Crystal record: SrPdZnGe2 (I-4m2)

The starting structure is that of LaCu2Ge2 (I4/mmm), with Cu replaced by equal parts of Pd and Zn and La replaced by Sr in one ordered arrangement.

PBE: plane-wave DFT (VASP), gave the structure
PET-OMat-S: machine-learned potential, relaxed for itself

Computing times, on virtual CPUs of a shared server
Method | k-points | One run
PBE (VASP) | 8×8×8 | 88 s on 1 CPU
SCAN (VASP) | 8×8×8 | 6.4 min on 1 CPU
PET-OMat-S | n/a | under 1 s on 1 CPU
One run is the wall time to compute the 5-atom cell from scratch, at fixed geometry with those k-points, plus any analysis of its bands, orbitals and charges, which differs between methods.

The density of states is a broadened average over interpolated bands, and can be 20% or more from the value at the Fermi level itself. The k-mesh alone can make changes of about 3% in the density of states, so its trend here is hardly resolved.

Formation energy (eV/atom): PBE gives −0.549, PET-OMat-S gives −0.551
Volume per atom (Å³): PBE gives 20.39, PET-OMat-S gives 20.35
Bulk modulus (GPa): PET-OMat-S gives 65
Density of states at E_F (states/eV per atom): PBE gives 0.35

It has no band gap in PBE. In GPAW, PBE gives a density of states at E_F of 1.17 states/eV per atom.

At 0 K, PET-OMat-S finds no imaginary vibration in a supercell of 40 atoms.

data_SrPdZnGe2
_symmetry_space_group_name_H-M 'I-4m2'
_symmetry_Int_Tables_number 119
_cell_length_a 4.358
_cell_length_b 4.358
_cell_length_c 10.736
_cell_angle_alpha 90
_cell_angle_beta 90
_cell_angle_gamma 90
loop_
_atom_site_label
_atom_site_fract_x
_atom_site_fract_y
_atom_site_fract_z
Zn1 0.5 0 0.25
Ge1 0 0 0.3792
Sr1 0 0 0
Pd1 0 0.5 0.25